Relaxed structures: GaB4P5

One point defect at a time was put into GaB4P5: B vacancy (site 2 of 2); P vacancy (next to 2 B and 2 Ga); F interstitial. The perfect cell has 30 atoms. Its lattice was held, and the atoms relaxed.

GaB4P5 (Imm2), relaxed in r2SCAN:
{"group": "Imm2", "cell": {"a": 3.315, "b": 16.74, "c": 4.736}, "sites": [["B", "4d", 0, 0.2054, 0.0045], ["B", "4d", 0, 0.3932, 0.9995], ["Ga", "2a", 0, 0, 0.0018], ["P", "2b", 0, 0.5, 0.1854], ["P", "4d", 0, 0.1141, 0.266], ["P", "4d", 0, 0.2998, 0.2614]]}

GaB4P5 (Imm2), relaxed in PBEsol:
{"group": "Imm2", "cell": {"a": 3.298, "b": 16.679, "c": 4.717}, "sites": [["B", "4d", 0, 0.107, 0.9997], ["B", "4d", 0, 0.2943, 0.0038], ["Ga", "2b", 0, 0.5, 0.003], ["P", "2a", 0, 0, 0.1827], ["P", "4d", 0, 0.2002, 0.2618], ["P", "4d", 0, 0.3852, 0.2667]]}

GaB4P5 (Imm2), relaxed in r2SCAN+D3(BJ):
{"group": "Imm2", "cell": {"a": 3.301, "b": 16.671, "c": 4.716}, "sites": [["B", "4d", 0, 0.1068, 0.9996], ["B", "4d", 0, 0.2946, 0.0042], ["Ga", "2b", 0, 0.5, 0.0022], ["P", "2a", 0, 0, 0.185], ["P", "4d", 0, 0.2002, 0.2615], ["P", "4d", 0, 0.3858, 0.2661]]}

A neutral B vacancy (site 2 of 2) in GaB4P5 (Imm2), 30-atom cell, relaxed in r2SCAN:
29
Lattice="-3.3151 0 -4.7364 -6.6301 0 4.7364 1.6575 8.3699 2.3682" pbc="T T T"
P -4.965 0.007 -3.238
B -4.99 1.779 -2.335
P -3.306 1.91 -1.253
P -6.643 1.909 -1.244
P -3.316 5.003 -1.243
B -6.632 3.437 -0.019
B -3.301 3.432 -0.016
B -0.003 6.471 0.013
B -3.303 6.573 -0.015
P -8.263 3.317 1.132
P -4.955 3.359 1.097
P -1.659 6.423 1.112
P -4.973 6.467 1.095
P -1.711 3.336 1.188
P -4.978 0.015 1.497
B -8.3 4.914 2.315
B -4.968 4.924 2.313
Ga -1.647 8.359 2.344
B -8.255 1.803 2.4
B -4.968 1.821 2.358
B -1.683 4.914 2.368
Ga -4.992 8.367 2.362
P -6.631 4.887 3.399
P -6.59 2.128 3.48
P -3.334 5.023 3.51
P -6.624 8.321 3.899
Ga -6.614 0.126 4.713
B -3.331 6.597 4.742
P -4.98 6.484 5.855

A neutral B vacancy (site 2 of 2) in GaB4P5 (Imm2), 30-atom cell, relaxed in PBEsol:
29
Lattice="-3.2983 0 -4.717 -6.5967 0 4.717 1.6492 8.3397 2.3585" pbc="T T T"
P -4.937 0.003 -3.214
B -4.965 1.772 -2.332
P -3.292 1.914 -1.255
P -6.606 1.917 -1.245
P -3.3 4.98 -1.243
Ga -6.624 0.002 -0.013
B -6.595 3.431 -0.015
B -3.286 3.421 -0.013
B -0.002 6.43 0.011
B -3.287 6.542 -0.019
P -8.239 3.299 1.105
P -4.931 3.347 1.09
P -4.947 6.435 1.088
P -1.652 6.384 1.104
P -1.68 3.316 1.155
P -4.959 0.025 1.515
B -8.259 4.884 2.306
B -4.94 4.901 2.307
Ga -1.644 8.329 2.325
B -8.21 1.805 2.395
B -4.95 1.828 2.359
B -1.671 4.883 2.354
P -6.596 4.846 3.393
P -6.562 2.179 3.499
P -3.314 5.003 3.491
P -6.593 8.291 3.913
Ga -6.575 0.137 4.677
B -3.313 6.57 4.721
P -4.952 6.449 5.833

A neutral B vacancy (site 2 of 2) in GaB4P5 (Imm2), 30-atom cell, relaxed in r2SCAN+D3(BJ):
29
Lattice="-3.3008 0 -4.7162 -6.6016 0 4.7162 1.6504 8.3356 2.3581" pbc="T T T"
P -4.943 0.007 -3.224
B -4.967 1.773 -2.328
P -6.611 1.904 -1.241
P -3.292 1.904 -1.249
P -3.303 4.981 -1.239
B -6.602 3.423 -0.018
B -3.287 3.418 -0.016
B -0.004 6.432 0.016
B -3.289 6.545 -0.016
P -8.238 3.297 1.115
P -4.933 3.345 1.089
P -4.953 6.44 1.091
P -1.654 6.394 1.109
P -1.694 3.323 1.172
P -4.96 0.019 1.497
B -8.268 4.887 2.303
B -4.946 4.9 2.304
Ga -4.972 8.334 2.349
Ga -1.643 8.326 2.333
B -8.217 1.798 2.392
B -4.947 1.82 2.351
B -1.676 4.892 2.357
P -6.605 4.844 3.385
P -6.558 2.149 3.479
P -3.32 5.002 3.494
P -6.594 8.284 3.889
Ga -6.584 0.134 4.692
B -3.318 6.57 4.722
P -4.957 6.456 5.835

A neutral P vacancy (next to 2 B and 2 Ga) in GaB4P5 (Imm2), 30-atom cell, spin-polarized, relaxed in r2SCAN:
29
Lattice="-3.3151 0 -4.7364 -6.6301 0 4.7364 1.6575 8.3699 2.3682" pbc="T T T"
P -4.836 0 -3.28
B -4.972 1.763 -2.356
B -1.637 2.011 -2.307
P -6.662 1.855 -1.258
P -3.294 1.906 -1.291
P -3.32 5.027 -1.238
B -6.631 3.433 -0.065
Ga -3.287 0 -0.011
B -3.314 3.435 -0.028
B -3.315 6.607 0.012
B 0.02 6.358 0.061
Ga -9.544 0 0.173
Ga -7.056 0 0.168
P -1.662 3.343 1.13
P -8.279 3.395 1.098
P -4.979 3.351 1.099
P -5.004 6.515 1.11
P -1.636 6.464 1.078
P -5.105 0 1.42
B -4.985 1.787 2.336
B -4.974 4.937 2.303
B -1.656 4.935 2.34
B -8.292 4.969 2.342
P -6.624 1.857 3.458
P -6.622 4.975 3.466
P -3.322 5.019 3.467
B -6.635 3.401 4.711
B -3.328 6.583 4.704
P -4.966 6.513 5.826

A neutral P vacancy (next to 2 B and 2 Ga) in GaB4P5 (Imm2), 30-atom cell, spin-polarized, relaxed in PBEsol:
29
Lattice="-3.2983 0 -4.717 -6.5967 0 4.717 1.6492 8.3397 2.3585" pbc="T T T"
P -4.821 0 -3.251
B -4.955 1.758 -2.343
P -3.274 1.904 -1.3
P -6.628 1.852 -1.242
P -3.307 5.011 -1.237
B -6.595 3.428 -0.061
Ga -3.271 0 -0.023
B -3.296 3.424 -0.033
B -3.305 6.581 0.016
Ga -9.49 0 0.208
Ga -7.02 0 0.209
P -4.951 3.335 1.094
P -1.657 3.329 1.121
P -8.24 3.386 1.084
P -1.625 6.435 1.058
P -4.979 6.488 1.117
P -5.065 0 1.436
B -4.954 1.781 2.334
B -4.946 4.912 2.298
B -1.647 4.915 2.326
B -8.257 4.953 2.326
B -8.224 1.979 2.387
P -6.592 1.847 3.44
P -6.591 4.954 3.442
P -3.302 5.004 3.452
B -6.608 3.387 4.685
B -6.575 6.361 4.745
B -3.305 6.559 4.693
P -4.943 6.493 5.798

A neutral P vacancy (next to 2 B and 2 Ga) in GaB4P5 (Imm2), 30-atom cell, spin-polarized, relaxed in r2SCAN+D3(BJ):
29
Lattice="-3.3008 0 -4.7162 -6.6016 0 4.7162 1.6504 8.3356 2.3581" pbc="T T T"
P -4.818 0 -3.264
B -4.953 1.755 -2.345
B -1.63 1.989 -2.308
P -3.279 1.897 -1.289
P -6.633 1.846 -1.248
P -3.307 5.007 -1.234
B -6.602 3.42 -0.064
Ga -3.273 0 -0.014
B -3.299 3.421 -0.03
B -3.303 6.581 0.013
B 0.021 6.347 0.05
Ga -9.501 0 0.183
Ga -7.027 0 0.18
P -4.957 3.336 1.094
P -1.656 3.328 1.125
P -8.244 3.381 1.091
P -1.629 6.439 1.07
P -4.983 6.49 1.11
P -5.08 0 1.417
B -4.962 1.778 2.327
B -8.258 4.95 2.331
B -4.952 4.915 2.295
B -1.648 4.915 2.329
P -6.595 1.845 3.443
P -6.594 4.955 3.449
P -3.307 5 3.452
B -6.608 3.386 4.689
B -3.311 6.557 4.685
P -4.945 6.491 5.801

A neutral F interstitial in GaB4P5 (Imm2), 30-atom cell, relaxed in r2SCAN:
31
Lattice="-3.3151 0 -4.7364 -6.6301 0 4.7364 1.6575 8.3699 2.3682" pbc="T T T"
P -4.962 0.002 -3.238
B -4.958 1.812 -2.358
B -1.686 1.861 -2.287
P -6.604 2.036 -1.271
P -3.303 5.02 -1.257
P -3.33 1.954 -1.218
Ga -9.906 0.023 0.007
Ga -3.31 0.014 -0.015
B -6.62 3.522 -0.025
B -3.319 3.466 -0.003
B -3.295 6.57 -0.025
Ga -6.565 0.633 0.438
P -4.989 6.091 0.84
P -4.97 3.339 1.124
P -8.281 3.393 1.142
P -1.65 3.372 1.129
P -1.662 6.471 1.102
P -8.339 0.08 1.607
F -5.218 7.434 1.816
B -4.986 4.869 2.335
B -1.656 4.947 2.341
B -8.268 4.958 2.348
B -4.942 1.792 2.442
P -3.344 5.037 3.441
P -6.625 1.952 3.521
P -6.618 5.049 3.496
P -3.192 8.364 3.982
B -6.621 3.483 4.735
B -3.367 6.539 4.673
B -6.612 6.614 4.759
P -4.955 6.482 5.848

A neutral F interstitial in GaB4P5 (Imm2), 30-atom cell, relaxed in PBEsol:
31
Lattice="-3.2983 0 -4.717 -6.5967 0 4.717 1.6492 8.3397 2.3585" pbc="T T T"
P -4.923 0.01 -3.219
B -4.931 1.811 -2.358
B -1.678 1.865 -2.279
P -6.572 2.036 -1.284
P -3.317 1.964 -1.219
P -3.291 5.009 -1.249
Ga -9.841 0.025 -0.005
Ga -3.28 0.019 -0.029
B -6.586 3.509 -0.024
B -3.303 3.466 0.002
B -3.281 6.561 -0.019
Ga -6.514 0.644 0.436
P -4.966 6.061 0.836
P -4.947 3.314 1.114
P -8.237 3.381 1.133
P -1.64 3.363 1.119
P -1.65 6.441 1.093
P -8.293 0.086 1.617
F -5.265 7.363 1.877
B -4.962 4.833 2.327
B -8.226 4.937 2.343
B -1.646 4.926 2.334
B -4.923 1.781 2.423
P -3.325 5.013 3.421
P -6.592 1.957 3.499
P -6.584 5.032 3.479
P -3.154 8.322 3.976
B -3.352 6.509 4.648
B -6.585 3.479 4.715
B -6.578 6.59 4.734
P -4.932 6.449 5.819

A neutral F interstitial in GaB4P5 (Imm2), 30-atom cell, relaxed in r2SCAN+D3(BJ):
31
Lattice="-3.3008 0 -4.7162 -6.6016 0 4.7162 1.6504 8.3356 2.3581" pbc="T T T"
P -4.938 0.003 -3.224
B -4.936 1.805 -2.351
B -1.679 1.856 -2.277
P -6.576 2.029 -1.27
P -3.289 5 -1.252
P -3.317 1.948 -1.214
Ga -9.86 0.023 0.004
Ga -3.294 0.015 -0.019
B -6.592 3.508 -0.025
B -3.305 3.454 -0.001
B -3.282 6.545 -0.024
Ga -6.533 0.634 0.436
P -4.968 6.065 0.838
P -4.95 3.323 1.119
P -8.245 3.379 1.136
P -1.643 3.358 1.122
P -1.654 6.443 1.097
P -8.303 0.08 1.603
F -5.203 7.398 1.818
B -4.966 4.846 2.326
B -8.233 4.937 2.34
B -1.649 4.926 2.332
B -4.922 1.784 2.43
P -3.33 5.015 3.425
P -6.596 1.946 3.506
P -6.59 5.029 3.481
P -3.174 8.326 3.967
B -6.592 3.471 4.715
B -3.354 6.511 4.652
B -6.583 6.587 4.738
P -4.934 6.454 5.823
